Relaxed structures from a DFT study of H on O's site in HfSiO4 (I41/amd)

They can include metastable forms and reference structures, such as a clean host or a free molecule. Learned potentials proposed many of the starting structures, and made any amorphous part.

A periodic cell (HHf42O167Si42, charge -2, atomic moments summing to 0.7 μB), relaxed in r2SCAN:
252
Lattice="-13.1625 0 5.9708 -6.5812 -13.1625 0 3.2906 3.2906 14.927" pbc="T T T"
O -4.508 -8.254 0.327
Si -3.292 -4.938 0.745
O -6.578 -10.491 1.164
O -9.881 -12.724 1.839
O -3.291 -6.157 1.824
O -3.296 -3.725 1.826
Si -6.665 -11.879 2.181
Si -6.584 -4.983 2.231
Hf -3.275 -1.644 2.234
O -7.794 -8.283 2.648
O -5.363 -8.274 2.645
O -5.367 -1.66 2.644
O -1.257 -1.683 2.731
O -11.941 -11.517 3.317
O -7.8 -4.954 3.315
O -5.367 -4.96 3.314
O -7.814 -11.479 3.383
Hf -9.844 -11.52 3.741
Si -6.578 -8.256 3.727
Hf -9.886 -4.938 3.73
Hf -3.287 -4.934 3.724
Si -6.58 -1.655 3.727
O -9.884 -9.442 4.149
O -9.854 -7.015 4.14
O -3.294 -7.014 4.142
O -9.894 -2.858 4.144
O -3.312 -2.876 4.159
O -3.309 -0.432 4.157
O -13.159 -9.436 4.805
O -6.566 -9.438 4.836
O -13.161 -7.003 4.824
O -6.582 -7.022 4.792
O -6.579 -2.872 4.806
O -6.575 -0.437 4.806
O -0.02 -0.447 4.853
Hf -13.144 -11.513 5.214
Hf -6.59 -11.521 5.184
Si -9.872 -8.225 5.224
Hf -6.583 -4.945 5.212
Si -3.301 -1.653 5.227
Si -9.899 -1.64 5.234
Hf -13.162 -4.869 5.261
O -17.568 -11.365 5.545
O -15.185 -11.521 5.645
O -11.087 -11.516 5.649
O -11.071 -4.95 5.625
O -8.647 -4.935 5.638
O -4.51 -4.946 5.637
O -2.075 -4.942 5.638
O -8.656 -11.519 5.669
O -15.241 -8.225 6.303
O -11.084 -8.221 6.309
O -8.656 -8.229 6.304
O -4.504 -8.225 6.306
O -8.652 -1.657 6.286
O -4.514 -1.652 6.313
O -2.086 -1.657 6.312
O -11.085 -1.627 6.333
H -18.782 -12.674 6.673
Si -16.425 -11.491 6.695
Si -9.876 -11.52 6.731
Hf -13.163 -8.201 6.71
Hf -6.582 -8.237 6.714
Si -9.869 -4.935 6.713
Si -3.293 -4.942 6.715
Hf -6.594 -1.647 6.713
Hf -13.164 -1.087 6.885
O -13.154 -10.293 7.131
O -6.586 -10.296 7.141
O -6.581 -6.158 7.123
O -13.168 -3.71 7.094
O -6.578 -3.725 7.127
O -6.57 0.426 7.132
O -0.004 0.42 7.143
O -13.163 -6.163 7.165
O -16.439 -10.295 7.799
O -9.879 -10.302 7.81
O -9.872 -6.152 7.796
O -3.291 -6.158 7.795
O -9.863 -3.725 7.798
O -3.294 -3.729 7.798
O -9.865 0.442 7.767
O -3.302 0.425 7.81
Si -13.17 -11.514 8.206
Hf -16.452 -8.231 8.206
Hf -9.875 -8.224 8.21
Hf -3.292 -8.234 8.212
Si -13.165 -4.888 8.188
Si -6.582 -4.942 8.204
Hf -3.297 -1.653 8.211
Hf -9.892 -1.645 8.19
Si -0.007 1.643 8.207
O -14.382 -8.231 8.625
O -11.942 -8.228 8.628
O -7.802 -8.226 8.622
O -5.367 -8.226 8.621
O -7.801 -1.651 8.613
O -5.367 -1.656 8.627
O -1.222 -1.647 8.627
O -11.913 -1.635 8.697
O -18.561 -11.581 9.292
O -14.386 -11.519 9.286
O -11.953 -11.517 9.291
O -14.377 -4.922 9.295
O -11.951 -4.918 9.292
O -7.797 -4.942 9.285
O -5.365 -4.943 9.286
O -1.223 1.641 9.292
O 1.212 1.642 9.285
Hf -16.514 -11.527 9.68
Si -13.163 -8.226 9.699
Si -6.584 -8.23 9.7
Hf -3.29 -4.95 9.707
Hf -9.88 -4.931 9.695
Si -6.59 -1.653 9.698
Si -13.167 -1.646 9.723
Si -0.003 -1.646 9.705
Hf -3.296 1.64 9.713
O -16.461 -9.448 10.117
O -9.869 -9.446 10.12
O -9.871 -7.011 10.115
O -3.287 -7.018 10.107
O -9.861 -2.87 10.122
O -3.289 -2.874 10.118
O -9.851 -0.429 10.113
O -3.293 -0.44 10.12
O -13.163 -9.443 10.781
O -6.589 -9.449 10.772
O -13.163 -7.013 10.781
O -6.585 -7.01 10.774
O -13.155 -2.866 10.804
O -6.588 -2.87 10.779
O -6.584 -0.438 10.78
O -0.003 -0.43 10.785
Si -16.454 -8.231 11.192
Si -9.867 -8.227 11.196
Si -3.286 -8.238 11.191
Hf -13.163 -4.933 11.182
Hf -6.585 -4.944 11.193
Si -3.287 -1.658 11.199
Si -9.867 -1.646 11.19
Hf -6.597 1.641 11.182
Hf 0.006 1.646 11.2
O -17.675 -11.522 11.608
O -15.239 -11.521 11.609
O -4.506 -4.955 11.61
O -2.076 -4.959 11.611
O -11.09 -4.944 11.606
O -8.656 -4.941 11.605
O -4.511 1.634 11.61
O -2.078 1.63 11.613
O 2.072 1.665 11.575
O -4.515 -8.234 12.244
O -15.236 -8.231 12.271
O -11.087 -8.231 12.27
O -8.655 -8.229 12.278
O -4.508 -1.663 12.272
O -2.071 -1.655 12.277
O -11.082 -1.645 12.275
O -8.653 -1.649 12.276
Hf -13.159 -8.23 12.683
Hf -6.565 -8.23 12.689
Si -3.291 -4.958 12.698
Si -9.872 -4.943 12.684
Hf -6.58 -1.652 12.688
Hf -13.165 -1.643 12.692
Hf 0.017 -1.643 12.695
Si -9.876 1.639 12.682
Si -3.294 1.627 12.692
O -13.161 -10.307 13.098
O -6.587 -10.304 13.091
O -13.163 -6.159 13.1
O -6.595 -6.148 13.089
O -13.165 -3.724 13.106
O -6.575 -3.723 13.103
O -6.582 0.422 13.095
O 0.035 0.435 13.118
O -16.457 -10.305 13.76
O -9.875 -10.315 13.767
O -9.873 -6.158 13.765
O -3.295 -6.164 13.787
O -9.872 -3.725 13.759
O -3.29 -3.738 13.766
O -9.874 0.423 13.766
O -3.295 0.409 13.769
Hf -3.258 -8.279 14.205
Hf -9.863 -8.238 14.179
Si -13.163 -4.942 14.179
Si -6.578 -4.944 14.18
Hf -9.871 -1.65 14.185
Hf -3.287 -1.683 14.189
Si -6.578 1.638 14.177
Si 0.026 1.661 14.197
O -5.401 -8.205 14.546
O -14.375 -8.233 14.587
O -11.943 -8.232 14.584
O -7.809 -8.237 14.604
O -7.795 -1.65 14.592
O -5.365 -1.652 14.589
O -11.947 -1.648 14.598
O -1.222 -1.649 14.598
O -1.221 1.631 15.249
O -5.362 -4.964 15.259
O -14.381 -4.945 15.258
O -11.944 -4.94 15.256
O -7.797 -4.939 15.255
O -7.797 1.637 15.251
O -5.362 1.632 15.256
O 1.211 1.735 15.3
Si -13.157 -8.233 15.666
Si -6.574 -8.227 15.671
Hf -3.29 -5.064 15.688
Hf -9.868 -4.937 15.673
Si -6.578 -1.653 15.673
Hf -9.875 1.642 15.675
Hf -3.284 1.621 15.677
O -9.87 -9.454 16.084
O -16.455 -9.442 16.063
O -9.87 -7.016 16.082
O -9.868 -2.866 16.067
O -3.292 -2.917 16.089
O -3.293 -0.466 16.084
O -9.871 -0.438 16.091
O -13.148 -9.454 16.736
O -13.153 -7.009 16.735
O -6.583 -7.006 16.747
O -13.176 -2.868 16.746
O -6.565 -2.876 16.741
O -6.581 -0.435 16.75
Si -9.861 -8.234 17.162
Hf -13.156 -4.934 17.167
Hf -6.58 -4.946 17.167
Si -9.87 -1.662 17.171
Hf -6.591 1.643 17.168
O -11.079 -4.92 17.571
O -8.653 -4.93 17.576
O -4.509 1.632 17.578
O -8.66 1.672 17.554
O -15.212 -8.249 18.207
O -11.079 -8.231 18.236
O -11.108 -1.7 18.216
O -8.634 -1.7 18.217
Hf -13.151 -8.215 18.645
Si -9.88 1.613 18.649
Si -9.868 -4.917 18.663
O -13.118 -6.128 19.038
O -13.179 -3.714 19.072
O -6.59 2.865 19.071
O -9.877 0.316 19.556
O -9.905 2.847 19.697
Si -13.162 -4.936 20.145
O -11.96 -1.661 20.555

A periodic cell (HHf42O167Si42, atomic moments summing to 0.7 μB), relaxed in r2SCAN:
252
Lattice="-13.1625 0 5.9708 -6.5812 -13.1625 0 3.2906 3.2906 14.927" pbc="T T T"
O -4.511 -8.232 0.338
Si -3.287 -4.94 0.745
O -6.584 -10.387 1.139
H -6.587 -12.739 1.587
O -9.844 -12.729 1.836
O -3.292 -6.156 1.826
O -3.278 -3.719 1.821
Si -6.579 -4.947 2.237
Hf -3.277 -1.641 2.235
Si -6.585 -11.468 2.349
O -1.212 -1.601 2.622
O -7.797 -8.261 2.658
O -5.369 -8.259 2.658
O -5.355 -1.643 2.653
O -11.949 -11.516 3.319
O -7.796 -4.933 3.316
O -5.361 -4.929 3.315
O -7.816 -11.39 3.405
O -5.352 -11.39 3.403
Si -6.583 -8.225 3.741
Hf -9.868 -4.94 3.727
Hf -3.291 -4.932 3.73
Si -6.574 -1.645 3.729
Hf -9.879 -11.508 3.751
O -9.864 -7.011 4.144
O -3.3 -7.006 4.145
O -9.858 -2.867 4.138
O -3.277 -2.854 4.138
O -3.286 -0.42 4.15
O -9.897 -9.44 4.154
O -13.168 -9.454 4.811
O -13.164 -7.025 4.808
O -6.582 -6.992 4.799
O -6.58 -2.859 4.81
O -6.582 -0.428 4.808
O 0 -0.402 4.803
O -6.583 -9.41 4.859
Hf -13.17 -11.522 5.227
Si -9.879 -8.223 5.229
Hf -13.162 -4.97 5.216
Hf -6.581 -4.929 5.222
Si -9.858 -1.647 5.212
Si -3.287 -1.64 5.223
Hf -6.585 -11.49 5.272
O -17.685 -11.554 5.637
O -15.246 -11.524 5.64
O -11.098 -11.516 5.643
O -11.089 -4.943 5.632
O -8.655 -4.933 5.638
O -4.507 -4.925 5.633
O -2.073 -4.928 5.633
O -8.664 -11.519 5.673
O -15.242 -8.231 6.303
O -11.095 -8.219 6.309
O -8.663 -8.223 6.31
O -4.506 -8.224 6.308
O -11.082 -1.65 6.281
O -8.653 -1.635 6.304
O -4.507 -1.646 6.3
O -2.073 -1.639 6.305
Hf -13.158 -1.721 6.63
Si -16.468 -11.519 6.717
Si -9.888 -11.517 6.732
Hf -13.167 -8.241 6.718
Hf -6.585 -8.217 6.721
Si -9.874 -4.934 6.715
Si -3.29 -4.93 6.712
Hf -6.579 -1.644 6.718
O -13.167 -10.305 7.132
O -6.586 -10.298 7.149
O -13.165 -6.176 7.128
O -6.58 -6.147 7.125
O -13.163 -3.753 7.122
O -6.581 -3.714 7.131
O -6.585 0.427 7.133
O -0.001 0.43 7.139
O -16.461 -10.299 7.792
O -9.887 -10.298 7.809
O -9.875 -6.149 7.798
O -3.291 -6.148 7.789
O -9.88 -3.715 7.792
O -3.292 -3.715 7.795
O -9.899 0.437 7.808
O -3.312 0.429 7.809
Si -13.167 -11.519 8.213
Hf -16.455 -8.233 8.213
Hf -9.876 -8.226 8.213
Hf -3.29 -8.226 8.2
Si -13.163 -4.961 8.208
Si -6.582 -4.932 8.208
Hf -9.878 -1.639 8.206
Hf -3.29 -1.642 8.211
Si -0.002 1.642 8.222
O -14.382 -8.231 8.623
O -11.949 -8.231 8.627
O -7.8 -8.221 8.62
O -5.367 -8.224 8.621
O -11.946 -1.601 8.592
O -7.802 -1.642 8.625
O -5.367 -1.647 8.621
O -1.216 -1.647 8.618
O -14.382 -11.515 9.291
O -11.952 -11.516 9.295
O -14.38 -4.946 9.286
O -11.946 -4.945 9.286
O -7.8 -4.933 9.285
O -5.366 -4.937 9.288
O -1.221 1.639 9.295
O 1.219 1.641 9.291
Hf -16.453 -11.508 9.72
Si -13.166 -8.227 9.705
Si -6.584 -8.227 9.701
Hf -9.871 -4.934 9.699
Hf -3.291 -4.934 9.695
Si -13.16 -1.608 9.676
Si -6.584 -1.645 9.702
Si 0.001 -1.648 9.697
Hf -3.296 1.647 9.709
O -16.437 -9.438 10.124
O -9.869 -9.442 10.12
O -9.872 -7.009 10.115
O -3.289 -7.009 10.099
O -9.882 -2.857 10.109
O -3.291 -2.861 10.113
O -9.875 -0.422 10.12
O -3.291 -0.429 10.118
O -13.166 -9.441 10.787
O -6.591 -9.447 10.775
O -13.167 -7.005 10.779
O -6.587 -7.011 10.781
O -6.582 -2.864 10.781
O -13.16 -2.84 10.751
O -6.58 -0.429 10.782
O 0.004 -0.434 10.779
Si -16.452 -8.22 11.197
Si -9.872 -8.224 11.197
Si -3.291 -8.231 11.168
Hf -13.162 -4.924 11.184
Hf -6.581 -4.938 11.193
Si -9.873 -1.643 11.193
Si -3.291 -1.646 11.196
Hf -6.581 1.646 11.195
Hf -0.004 1.641 11.192
O -17.667 -11.525 11.64
O -15.233 -11.518 11.61
O -11.088 -4.933 11.603
O -8.654 -4.937 11.606
O -4.506 -4.937 11.605
O -2.076 -4.938 11.602
O -4.508 1.645 11.611
O -2.077 1.643 11.608
O 2.075 1.644 11.599
O -4.515 -8.24 12.238
O -15.236 -8.215 12.277
O -11.088 -8.224 12.275
O -8.655 -8.224 12.278
O -8.655 -1.65 12.271
O -11.088 -1.641 12.275
O -4.508 -1.646 12.274
O -2.074 -1.648 12.274
Hf -13.161 -8.222 12.686
Hf -6.584 -8.232 12.684
Si -9.872 -4.938 12.683
Si -3.29 -4.926 12.686
Hf -0.001 -1.654 12.683
Hf -13.162 -1.637 12.673
Hf -6.581 -1.649 12.686
Si -9.86 1.641 12.698
Si -3.29 1.644 12.69
O -13.159 -10.301 13.101
O -6.588 -10.307 13.088
O -6.574 -6.161 13.104
O -13.161 -6.147 13.094
O -13.163 -3.713 13.086
O -6.577 -3.727 13.098
O -6.582 0.426 13.099
O -0.007 0.421 13.095
O -16.44 -10.302 13.77
O -9.871 -10.301 13.768
O -9.872 -6.154 13.764
O -3.29 -6.133 13.777
O -9.872 -3.722 13.763
O -3.29 -3.712 13.765
O -9.852 0.425 13.777
O -3.287 0.426 13.768
Hf -3.291 -8.23 14.104
Hf -9.868 -8.229 14.182
Si -13.162 -4.93 14.171
Si -6.579 -4.942 14.181
Hf -9.872 -1.651 14.179
Hf -3.289 -1.651 14.182
Si -6.576 1.643 14.177
Si -0.007 1.641 14.17
O -5.353 -8.26 14.593
O -14.376 -8.225 14.589
O -11.943 -8.224 14.588
O -7.79 -8.233 14.596
O -7.797 -1.656 14.591
O -5.363 -1.65 14.592
O -11.945 -1.65 14.588
O -1.214 -1.649 14.593
O 1.217 1.637 15.238
O -14.379 -4.931 15.252
O -11.946 -4.931 15.252
O -7.797 -4.939 15.258
O -5.363 -4.943 15.264
O -7.791 1.641 15.259
O -5.359 1.638 15.257
O -1.213 1.651 15.26
Si -13.159 -8.227 15.668
Si -6.569 -8.23 15.673
Hf -3.292 -4.965 15.674
Hf -9.873 -4.942 15.666
Si -6.58 -1.653 15.671
Hf -9.867 1.639 15.666
Hf -3.285 1.641 15.673
O -16.453 -9.449 16.068
O -9.869 -9.446 16.086
O -9.873 -7.014 16.083
O -9.871 -2.869 16.079
O -3.29 -2.884 16.096
O -9.871 -0.436 16.089
O -3.286 -0.44 16.082
O -13.153 -9.446 16.743
O -13.159 -7.01 16.748
O -6.579 -7.01 16.749
O -13.164 -2.865 16.749
O -6.585 -0.436 16.75
O -6.575 -2.87 16.751
Si -9.873 -8.229 17.165
Hf -13.164 -4.938 17.16
Hf -6.583 -4.944 17.17
Si -9.871 -1.657 17.163
Hf -6.572 1.642 17.156
O -11.092 -4.947 17.576
O -8.659 -4.943 17.575
O -8.65 1.642 17.567
O -4.497 1.639 17.57
O -15.229 -8.242 18.209
O -11.091 -8.228 18.244
O -11.087 -1.665 18.243
O -8.653 -1.665 18.241
Si -9.869 1.636 18.642
Hf -13.161 -8.233 18.652
Si -9.875 -4.951 18.654
O -13.174 -6.163 19.075
O -13.169 -3.729 19.068
O -6.568 2.857 19.056
O -9.868 0.4 19.706
O -9.869 2.837 19.744
Si -13.169 -4.944 20.151
O -11.944 -1.657 20.559

A periodic cell (HHf16O63Si16, charge -1), relaxed in r2SCAN:
96
Lattice="6.5812 -6.5812 5.9708 6.5812 6.5812 5.9708 -6.5812 -6.5812 5.9708" pbc="T T T"
O -1.209 -1.61 2.631
O 1.209 -1.609 2.631
Si 0 -1.645 3.723
Hf 3.254 1.648 3.735
O 3.277 -2.866 4.141
O 3.276 -0.426 4.145
O 0 -2.894 4.772
O -0.001 -0.459 4.837
Hf 0 -5.054 5.184
Si 3.281 -1.648 5.215
O -4.507 -4.961 5.646
O 4.507 -4.96 5.645
O -2.076 -4.944 5.641
O 2.076 -4.945 5.64
O 4.504 1.66 5.632
O 2.075 1.635 5.669
O 2.074 -1.65 6.3
O 4.51 -1.643 6.272
Si -3.297 -4.935 6.724
Si 3.297 -4.935 6.723
Hf -0.001 -1.69 6.704
Hf 6.582 -1.606 6.693
Si 3.3 1.657 6.726
Hf 6.582 4.932 6.691
H 6.58 -6.251 6.944
O 6.581 -3.79 7.014
O 0.001 -6.16 7.111
O 0.001 -3.736 7.113
O 6.58 0.462 7.067
O 6.581 2.867 7.139
O -3.289 -6.146 7.806
O 3.291 -6.145 7.806
O -3.318 -3.709 7.792
O 3.316 -3.71 7.792
O 3.275 0.443 7.798
O 3.306 2.872 7.802
Hf -3.295 -8.216 8.206
Hf 3.295 -8.216 8.207
Si 0 -4.944 8.196
Hf 3.312 -1.621 8.203
Si 6.581 1.63 8.198
O -1.227 -8.222 8.631
O 1.227 -8.221 8.631
Si 6.583 -4.003 8.634
O -1.22 -1.669 8.623
O 1.22 -1.669 8.623
O 5.316 -1.438 8.581
O 7.846 -1.433 8.58
O -1.219 -4.937 9.275
O 1.219 -4.937 9.275
O 5.364 -4.899 9.335
O 7.796 -4.904 9.333
O 5.363 1.614 9.275
O 7.799 1.615 9.276
Si 6.582 -1.907 9.604
Si 0 -8.24 9.693
Hf 3.326 -4.933 9.708
Si 0 -1.662 9.69
Hf 3.29 1.637 9.711
Hf 9.871 1.638 9.708
O 3.305 -9.447 10.112
O 3.307 -7.008 10.115
O 3.327 -2.853 10.118
O 9.834 -2.852 10.118
O 3.262 -0.419 10.124
O 9.902 -0.419 10.125
O 6.583 -0.55 10.735
O -0.001 -9.455 10.761
O -0.001 -7.016 10.768
O -0.001 -2.871 10.779
O -0.001 -0.45 10.777
O 6.579 -2.875 11.004
Hf 0.002 -11.551 11.233
Si 3.3 -8.229 11.186
Hf 0 -4.936 11.178
Si 3.292 -1.635 11.195
Si 9.87 -1.635 11.195
Hf 6.58 -4.985 11.278
O 2.075 -4.922 11.603
O 4.506 -4.947 11.64
O 2.071 -8.223 12.242
O 4.508 -8.232 12.271
O 2.063 -1.646 12.262
O 4.481 -1.625 12.3
O 8.681 -1.625 12.301
O 11.1 -1.646 12.262
Si 3.28 -4.925 12.695
Hf 6.58 -1.659 12.679
O 6.581 -6.188 13.135
O 6.582 -3.748 13.186
O 3.306 -6.138 13.768
O 3.275 -3.709 13.771
Hf 3.268 -8.203 14.172
Si 6.581 -4.976 14.225
O 5.357 -4.976 15.287
O 7.805 -4.976 15.287

A periodic cell (HHf16O63Si16, charge +1), relaxed in HSE06:
96
Lattice="6.5812 -6.5812 5.9708 6.5812 6.5812 5.9708 -6.5812 -6.5812 5.9708" pbc="T T T"
O -1.196 -1.622 2.627
O 1.196 -1.629 2.628
Si 0 -1.635 3.733
Hf 3.304 1.643 3.731
O 3.294 -2.864 4.147
O 3.281 -0.439 4.148
O -0.003 -2.853 4.798
O 0.005 -0.425 4.805
Hf -0.001 -4.928 5.23
Si 3.288 -1.651 5.227
O -2.097 -4.932 5.633
O 2.097 -4.928 5.631
O 2.082 1.648 5.639
O 4.51 1.641 5.637
O -4.547 -4.975 5.661
O 4.546 -4.978 5.66
O 4.508 -1.655 6.296
O 2.077 -1.65 6.311
Si -3.306 -4.94 6.715
Si 3.305 -4.94 6.714
Hf 0 -1.636 6.732
Hf 6.582 -1.647 6.715
Si 3.295 1.643 6.714
Hf 6.582 4.794 6.728
O 0.001 -6.133 7.118
O 6.579 -3.805 7.076
O 0 -3.708 7.137
O 6.582 0.407 7.129
O 6.579 2.814 7.126
H 6.597 -6.149 7.364
O -3.305 -6.15 7.795
O 3.297 -6.151 7.793
O -3.292 -3.725 7.79
O 3.296 -3.727 7.792
O 3.297 0.433 7.795
O 3.305 2.856 7.793
Hf -3.281 -8.227 8.209
Hf 3.28 -8.226 8.21
Si 0 -4.927 8.202
Si 6.584 -4.903 8.244
Hf 3.285 -1.65 8.214
Si 6.582 1.602 8.217
O -1.212 -8.208 8.613
O 1.211 -8.209 8.612
O 5.374 -1.668 8.612
O 7.789 -1.671 8.613
O -1.208 -1.597 8.661
O 1.208 -1.597 8.661
O -1.21 -4.939 9.282
O 1.21 -4.938 9.281
O 5.361 -4.94 9.279
O 7.802 -4.924 9.285
O 5.371 1.634 9.286
O 7.792 1.636 9.286
Si 0 -8.198 9.681
Hf 3.278 -4.938 9.704
Si 6.581 -1.65 9.696
Si 0 -1.6 9.745
Hf 3.303 1.638 9.698
Hf 9.86 1.639 9.695
O 3.29 -9.446 10.118
O 3.298 -7.02 10.117
O 3.281 -2.859 10.119
O 9.885 -2.858 10.119
O 3.294 -0.433 10.118
O 9.867 -0.433 10.119
O 0 -9.419 10.751
O 0 -7.01 10.778
O -0.001 -2.852 10.788
O 6.577 -2.86 10.773
O 6.583 -0.431 10.767
O -0.001 -0.412 10.889
Hf 0 -11.445 11.085
Si 3.294 -8.232 11.197
Hf 0.001 -4.958 11.171
Hf 6.581 -4.932 11.207
Si 3.283 -1.645 11.195
Si 9.879 -1.646 11.196
O 2.071 -4.939 11.609
O 4.5 -4.935 11.609
O 2.074 -8.238 12.266
O 4.505 -8.227 12.28
O 2.064 -1.64 12.274
O 4.495 -1.645 12.271
O 8.667 -1.65 12.271
O 11.098 -1.64 12.275
Si 3.287 -4.938 12.685
Hf 6.58 -1.631 12.67
O 6.582 -6.138 13.091
O 6.581 -3.708 13.09
O 3.284 -6.148 13.766
O 3.279 -3.724 13.762
Hf 3.296 -8.23 14.182
Si 6.582 -4.922 14.151
O 5.374 -4.922 15.238
O 7.79 -4.922 15.237

A periodic cell (HHf16O63Si16, net moment 1 μB), relaxed in HSE06:
96
Lattice="6.5812 -6.5812 5.9708 6.5812 6.5812 5.9708 -6.5812 -6.5812 5.9708" pbc="T T T"
O -1.21 -1.608 2.618
O 1.21 -1.607 2.618
Si 0 -1.606 3.696
Hf 3.295 1.654 3.743
O 3.291 -2.856 4.143
O 3.292 -0.43 4.146
O 0 -2.829 4.773
O 0 -0.404 4.787
Hf 0 -4.917 5.214
Si 3.294 -1.644 5.218
O -4.511 -4.969 5.635
O 4.511 -4.968 5.635
O -2.083 -4.932 5.639
O 2.083 -4.932 5.639
O 4.51 1.644 5.636
O 2.087 1.646 5.668
O 4.506 -1.654 6.296
O 2.081 -1.637 6.29
Hf 6.581 4.874 6.627
Si -3.301 -4.936 6.713
Si 3.301 -4.936 6.713
Hf 6.581 -1.685 6.716
Hf 0.001 -1.637 6.688
Si 3.307 1.646 6.724
O 0 -6.135 7.12
O 6.582 -3.829 7.107
O 0 -3.714 7.115
O 6.582 0.399 7.138
O 6.582 2.822 7.118
H 6.58 -6.183 7.612
O -3.316 -6.139 7.8
O 3.317 -6.139 7.8
O -3.293 -3.72 7.784
O 3.293 -3.72 7.784
O 3.318 0.431 7.794
O 3.313 2.862 7.795
Hf -3.297 -8.22 8.204
Hf 3.297 -8.22 8.203
Si 0 -4.924 8.197
Hf 3.293 -1.649 8.202
Si 6.581 1.619 8.205
Si 6.581 -4.893 8.322
O -1.213 -8.219 8.624
O 1.213 -8.219 8.624
O 5.374 -1.68 8.623
O 7.788 -1.68 8.623
O -1.214 -1.648 8.605
O 1.214 -1.648 8.605
O -1.212 -4.934 9.273
O 1.212 -4.934 9.273
O 5.372 1.644 9.284
O 7.791 1.644 9.284
O 5.352 -4.805 9.368
O 7.811 -4.805 9.368
Si 0 -8.224 9.699
Hf 3.286 -4.927 9.713
Si 0 -1.658 9.673
Si 6.581 -1.641 9.707
Hf 3.298 1.643 9.699
Hf 9.865 1.643 9.7
O 3.291 -9.437 10.113
O 3.289 -7.011 10.117
O 3.277 -2.853 10.117
O 9.885 -2.853 10.117
O 3.307 -0.434 10.105
O 9.856 -0.434 10.106
O 0 -2.879 10.746
O 0 -9.425 10.785
O 0 -7.016 10.778
O 6.581 -2.821 10.818
O 0 -0.462 10.771
O 6.581 -0.412 10.762
Hf 0 -11.531 11.124
Si 3.288 -8.225 11.189
Hf 0 -4.963 11.185
Hf 6.582 -4.906 11.232
Si 3.297 -1.639 11.187
Si 9.866 -1.639 11.186
O 2.071 -4.938 11.607
O 4.494 -4.936 11.639
O 2.076 -8.235 12.267
O 4.501 -8.219 12.262
O 2.078 -1.638 12.251
O 4.5 -1.632 12.273
O 8.663 -1.632 12.272
O 11.085 -1.638 12.25
Si 3.275 -4.936 12.695
Hf 6.582 -1.627 12.689
O 6.581 -6.148 13.091
O 6.581 -3.715 13.112
O 3.263 -6.15 13.765
O 3.268 -3.72 13.765
Hf 3.288 -8.23 14.174
Si 6.582 -4.941 14.167
O 5.357 -4.954 15.223
O 7.805 -4.955 15.223

A periodic cell (HHf16O63Si16, charge -1), relaxed in HSE06:
96
Lattice="6.5812 -6.5812 5.9708 6.5812 6.5812 5.9708 -6.5812 -6.5812 5.9708" pbc="T T T"
O -1.248 -1.721 2.707
O 1.203 -1.552 2.675
Si -0.02 -1.636 3.748
Hf 3.227 1.639 3.717
O 3.295 -0.433 4.147
O 3.269 -2.854 4.16
O 0.041 -2.855 4.818
O -0.056 -0.439 4.838
Hf 0.022 -4.934 5.221
Si 3.283 -1.639 5.232
O 4.513 -4.964 5.636
O -4.414 -4.789 5.567
O 2.057 1.641 5.635
O 4.479 1.642 5.636
O -2.03 -4.926 5.656
O 2.093 -4.946 5.652
O 4.496 -1.66 6.31
O 2.071 -1.622 6.312
H -5.679 -6.255 6.534
Si -3.266 -4.909 6.705
Si 3.312 -4.936 6.727
Hf 6.57 -1.704 6.736
Hf -0.015 -1.642 6.724
Si 3.273 1.645 6.711
Hf 6.592 5.227 6.806
O 0.008 -6.15 7.137
O 6.571 -3.932 7.121
O 0.008 -3.722 7.144
O 6.595 2.89 7.128
O 6.574 0.422 7.151
O -3.306 -6.147 7.755
O 3.286 -6.134 7.822
O -3.297 -3.721 7.81
O 3.277 -3.711 7.79
O 3.289 0.434 7.794
O 3.27 2.861 7.785
Hf -3.294 -8.225 8.207
Hf 3.292 -8.216 8.221
Si 6.44 -5.253 8.184
Si -0.019 -4.938 8.223
Hf 3.269 -1.643 8.222
Si 6.592 1.675 8.194
O -1.22 -8.227 8.639
O 1.204 -8.223 8.642
O -1.237 -1.664 8.602
O 5.358 -1.677 8.629
O 7.776 -1.687 8.619
O 1.189 -1.615 8.643
O -1.25 -4.953 9.276
O 7.734 -5.04 9.269
O 1.192 -4.935 9.3
O 5.381 1.662 9.287
O 7.8 1.651 9.291
O 5.321 -4.851 9.371
Si -0.007 -8.216 9.724
Hf 3.277 -4.925 9.732
Si -0.045 -1.662 9.707
Si 6.572 -1.66 9.706
Hf 9.882 1.644 9.716
Hf 3.316 1.669 9.693
O 3.293 -9.42 10.102
O 3.274 -7.001 10.141
O 9.865 -2.858 10.139
O 3.273 -2.841 10.116
O 3.282 -0.417 10.139
O 9.857 -0.441 10.114
O -0.141 -0.418 10.743
O 0 -9.438 10.8
O -0.015 -7.015 10.808
O -0.033 -2.871 10.751
O 6.598 -2.848 10.803
O 6.582 -0.432 10.767
Hf 0.068 -11.535 11.193
Si 3.275 -8.226 11.198
Hf -0.021 -4.894 11.224
Hf 6.554 -4.93 11.17
Si 3.282 -1.642 11.208
Si 9.88 -1.637 11.212
O 2.068 -4.933 11.624
O 4.49 -4.921 11.655
O 2.063 -8.244 12.278
O 4.487 -8.243 12.273
O 2.088 -1.699 12.29
O 4.51 -1.646 12.273
O 8.659 -1.634 12.283
O 11.081 -1.587 12.301
Si 3.269 -4.931 12.71
Hf 6.585 -1.645 12.699
O 6.568 -6.149 13.109
O 6.589 -3.714 13.109
O 3.27 -6.155 13.774
O 3.278 -3.721 13.79
Hf 3.276 -8.23 14.183
Si 6.576 -4.932 14.177
O 5.361 -4.914 15.244
O 7.798 -4.945 15.248
